Relaxed structures: GaPO4

Biaxial strain was applied to GaPO4 in the (0001) plane. Positive strain is tensile. The atoms and the rest of the lattice relaxed, so that the only stress is the imposed one.

GaPO4 (P3121), +1.2% biaxial strain in the (0001) plane, relaxed in LDA (VASP):
{"group": "P3_121", "cell": {"a": 4.889, "c": 10.901}, "sites": [["Ga", "3a", 0, 0.4525, "2/3"], ["O", "6c", 0.0853, 0.677, 0.2769], ["O", "6c", 0.1296, 0.7236, 0.7959], ["P", "3b", 0, 0.4529, "1/6"]]}

GaPO4 (P3121), +2.4% biaxial strain in the (0001) plane, relaxed in LDA (VASP):
{"group": "P3_121", "cell": {"a": 4.947, "c": 10.841}, "sites": [["Ga", "3a", 0, 0.4538, "2/3"], ["O", "6c", 0.0903, 0.681, 0.2766], ["O", "6c", 0.1369, 0.7281, 0.7945], ["P", "3b", 0, 0.4559, "1/6"]]}

GaPO4 (P3121), +3.6% biaxial strain in the (0001) plane, relaxed in LDA (VASP):
{"group": "P3_121", "cell": {"a": 5.005, "c": 10.774}, "sites": [["Ga", "3a", 0, 0.4551, "2/3"], ["O", "6c", 0.0952, 0.6849, 0.2763], ["O", "6c", 0.1441, 0.7327, 0.7929], ["P", "3b", 0, 0.4589, "1/6"]]}

GaPO4 (P3121), +3.6% biaxial strain in the (0001) plane, other dimensions held, relaxed in LDA (VASP):
{"group": "P3_121", "cell": {"a": 5.005, "c": 10.963}, "sites": [["Ga", "3a", 0, 0.4589, "2/3"], ["O", "6c", 0.1, 0.6892, 0.274], ["O", "6c", 0.1475, 0.7344, 0.7916], ["P", "3b", 0, 0.4615, "1/6"]]}
